Relaxed structures: In3Al2P2Sb3

In In3Al2P2Sb3, every P atom was replaced by N or As. Each began in the structure of In3Al2P2Sb3, and the atoms and the lattice relaxed within its symmetry.

In3Al2P2Sb3 (R3m), relaxed in rMS-RPBEl (VASP):
{"group": "R3m", "cell": {"a": 4.375, "c": 53.503}, "sites": [["Al", "3a", 0, 0, 0.0017], ["Al", "3a", 0, 0, 0.194], ["In", "3a", 0, 0, 0.4051], ["In", "3a", 0, 0, 0.5972], ["In", "3a", 0, 0, 0.8014], ["P", "3a", 0, 0, 0.1495], ["P", "3a", 0, 0, 0.7532], ["Sb", "3a", 0, 0, 0.3518], ["Sb", "3a", 0, 0, 0.5444], ["Sb", "3a", 0, 0, 0.9516]]}

In3Al2N2Sb3 (R3m), relaxed in PBEsol (VASP):
{"group": "R3m", "cell": {"a": 4.038, "c": 50.896}, "sites": [["Al", "3a", 0, 0, 0.8185], ["Al", "3a", 0, 0, 0.9948], ["In", "3a", 0, 0, 0.1989], ["In", "3a", 0, 0, 0.4084], ["In", "3a", 0, 0, 0.5839], ["N", "3a", 0, 0, 0.2411], ["N", "3a", 0, 0, 0.8549], ["Sb", "3a", 0, 0, 0.0471], ["Sb", "3a", 0, 0, 0.4622], ["Sb", "3a", 0, 0, 0.6402]]}

In3Al2N2Sb3 (R3m), relaxed in rMS-RPBEl (VASP):
{"group": "R3m", "cell": {"a": 4.1, "c": 51.081}, "sites": [["Al", "3a", 0, 0, 0.8181], ["Al", "3a", 0, 0, 0.9948], ["In", "3a", 0, 0, 0.1986], ["In", "3a", 0, 0, 0.4083], ["In", "3a", 0, 0, 0.584], ["N", "3a", 0, 0, 0.241], ["N", "3a", 0, 0, 0.8545], ["Sb", "3a", 0, 0, 0.0475], ["Sb", "3a", 0, 0, 0.4624], ["Sb", "3a", 0, 0, 0.6408]]}

In3Al2As2Sb3 (R3m), relaxed in r2SCAN (VASP):
{"group": "R3m", "cell": {"a": 4.404, "c": 53.834}, "sites": [["Al", "3a", 0, 0, 0.001], ["Al", "3a", 0, 0, 0.1961], ["As", "3a", 0, 0, 0.1505], ["As", "3a", 0, 0, 0.7523], ["In", "3a", 0, 0, 0.4032], ["In", "3a", 0, 0, 0.598], ["In", "3a", 0, 0, 0.8014], ["Sb", "3a", 0, 0, 0.3504], ["Sb", "3a", 0, 0, 0.5456], ["Sb", "3a", 0, 0, 0.9515]]}

In3Al2As2Sb3 (R3m), relaxed in PBEsol (VASP):
{"group": "R3m", "cell": {"a": 4.391, "c": 53.658}, "sites": [["Al", "3a", 0, 0, 0.0011], ["Al", "3a", 0, 0, 0.1961], ["As", "3a", 0, 0, 0.1503], ["As", "3a", 0, 0, 0.7522], ["In", "3a", 0, 0, 0.4033], ["In", "3a", 0, 0, 0.5979], ["In", "3a", 0, 0, 0.8014], ["Sb", "3a", 0, 0, 0.3505], ["Sb", "3a", 0, 0, 0.5456], ["Sb", "3a", 0, 0, 0.9515]]}

In3Al2As2Sb3 (R3m), relaxed in rMS-RPBEl (VASP):
{"group": "R3m", "cell": {"a": 4.434, "c": 54.21}, "sites": [["Al", "3a", 0, 0, 0.001], ["Al", "3a", 0, 0, 0.1962], ["As", "3a", 0, 0, 0.1505], ["As", "3a", 0, 0, 0.7523], ["In", "3a", 0, 0, 0.4032], ["In", "3a", 0, 0, 0.5979], ["In", "3a", 0, 0, 0.8014], ["Sb", "3a", 0, 0, 0.3504], ["Sb", "3a", 0, 0, 0.5457], ["Sb", "3a", 0, 0, 0.9514]]}

In3Al2As2Sb3 (R3m), held on the lattice of In3Al2P2Sb3, relaxed in r2SCAN (VASP):
{"group": "R3m", "cell": {"a": 4.346, "c": 53.153}, "sites": [["Al", "3a", 0, 0, 0.8039], ["Al", "3a", 0, 0, 0.9989], ["As", "3a", 0, 0, 0.2478], ["As", "3a", 0, 0, 0.8496], ["In", "3a", 0, 0, 0.1986], ["In", "3a", 0, 0, 0.4021], ["In", "3a", 0, 0, 0.5968], ["Sb", "3a", 0, 0, 0.0483], ["Sb", "3a", 0, 0, 0.4545], ["Sb", "3a", 0, 0, 0.6495]]}

In3Al2As2Sb3 (R3m), held on the lattice of In3Al2P2Sb3, relaxed in PBEsol (VASP):
{"group": "R3m", "cell": {"a": 4.329, "c": 52.954}, "sites": [["Al", "3a", 0, 0, 0.8039], ["Al", "3a", 0, 0, 0.9988], ["As", "3a", 0, 0, 0.2478], ["As", "3a", 0, 0, 0.8498], ["In", "3a", 0, 0, 0.1986], ["In", "3a", 0, 0, 0.4022], ["In", "3a", 0, 0, 0.5967], ["Sb", "3a", 0, 0, 0.0484], ["Sb", "3a", 0, 0, 0.4544], ["Sb", "3a", 0, 0, 0.6494]]}

In3Al2As2Sb3 (R3m), held on the lattice of In3Al2P2Sb3, relaxed in rMS-RPBEl (VASP):
{"group": "R3m", "cell": {"a": 4.374, "c": 53.508}, "sites": [["Al", "3a", 0, 0, 0.0011], ["Al", "3a", 0, 0, 0.1962], ["As", "3a", 0, 0, 0.1504], ["As", "3a", 0, 0, 0.7521], ["In", "3a", 0, 0, 0.4031], ["In", "3a", 0, 0, 0.598], ["In", "3a", 0, 0, 0.8013], ["Sb", "3a", 0, 0, 0.3504], ["Sb", "3a", 0, 0, 0.5458], ["Sb", "3a", 0, 0, 0.9515]]}
